Relaxed structures: FeCr2S4

One point defect at a time was put into FeCr2S4: Cr vacancy; Fe vacancy; S interstitial. The perfect cell has 28 atoms. Its lattice was held, and the atoms relaxed.

FeCr2S4 (Fd-3m), spin-polarized, relaxed in r2SCAN:
{"group": "Fd-3m", "origin": 2, "cell": {"a": 9.957}, "sites": [["Cr", "16d", 0, 0, 0.5], ["Fe", "8a", 0.125, 0.125, 0.125], ["S", "32e", 0.0083, 0.0083, 0.7417]]}

A neutral Cr vacancy in FeCr2S4 (Fd-3m), 28-atom cell, spin-polarized, relaxed in r2SCAN:
{"group": "P2/m", "cell": {"a": 7.04, "b": 7.04, "c": 9.957, "beta": 90.0}, "sites": [["Cr", "1a", 0, 0, 0], ["Cr", "1d", 0.5, 0, 0], ["Cr", "1f", 0, 0.5, 0.5], ["Cr", "4o", 0.2553, 0.2531, 0.254], ["Fe", "2m", 0.2385, 0, 0.6158], ["Fe", "2n", 0.2551, 0.5, 0.8756], ["S", "2m", 0.0212, 0, 0.2401], ["S", "2m", 0.4863, 0, 0.2439], ["S", "2n", 0.0163, 0.5, 0.2592], ["S", "2n", 0.4805, 0.5, 0.2442], ["S", "4o", 0.2419, 0.2615, 0.4897], ["S", "4o", 0.2495, 0.2313, 0.0097]]}

A neutral Fe vacancy in FeCr2S4 (Fd-3m), 28-atom cell, spin-polarized, relaxed in r2SCAN:
{"group": "P-4m2", "cell": {"a": 7.04, "c": 9.957}, "sites": [["Cr", "4j", 0, 0.2513, 0.1297], ["Cr", "4k", 0.2402, 0.5, 0.3736], ["Fe", "1b", 0.5, 0.5, 0], ["Fe", "2g", 0, 0.5, 0.7461], ["S", "4j", 0, 0.2346, 0.8817], ["S", "4j", 0, 0.2683, 0.3653], ["S", "4k", 0.2314, 0.5, 0.133], ["S", "4k", 0.2656, 0.5, 0.6162]]}

A neutral Fe vacancy in FeCr2S4 (Fd-3m), 28-atom cell, spin-polarized, relaxed in PBEsol:
{"group": "P-4m2", "cell": {"a": 6.856, "c": 9.696}, "sites": [["Cr", "4j", 0, 0.2502, 0.1291], ["Cr", "4k", 0.2421, 0.5, 0.3753], ["Fe", "1b", 0.5, 0.5, 0], ["Fe", "2g", 0, 0.5, 0.748], ["S", "4j", 0, 0.2357, 0.8818], ["S", "4j", 0, 0.2646, 0.3677], ["S", "4k", 0.2357, 0.5, 0.1322], ["S", "4k", 0.2641, 0.5, 0.6177]]}

A neutral S interstitial in FeCr2S4 (Fd-3m), 28-atom cell, spin-polarized, relaxed in r2SCAN:
29
Lattice="-4.9783 0 -4.9783 -4.9783 0 4.9783 0 9.9567 0" pbc="T T T"
Cr -3.785 1.302 -3.778
S -3.852 8.874 -3.83
S -3.676 3.71 -3.625
Cr -6.188 8.654 -3.589
S -6.266 6.225 -3.466
Fe -7.434 2.478 -2.519
Fe -2.609 7.448 -2.509
S -3.675 1.37 -1.358
S -1.368 3.749 -1.313
S -8.503 6.276 -1.269
Cr -3.772 3.753 -1.225
S -6.319 8.663 -1.21
S -6.159 3.835 -1.131
S -3.839 6.129 -1.067
Cr -6.186 6.235 -1.134
S -1.098 7.757 -0.743
Fe -0.008 5.045 0.007
Fe -4.924 0.028 0.08
S -1.215 1.091 1.061
S -6.358 1.481 1.218
S -3.833 3.813 1.184
S -6.108 6.175 1.235
Cr -6.25 3.814 1.257
Cr -3.715 6.197 1.32
S -3.538 8.588 1.328
S -6.123 9.229 2.772
Cr -6.247 1.396 3.654
Cr -3.733 8.691 3.723
S -3.832 1.187 3.797
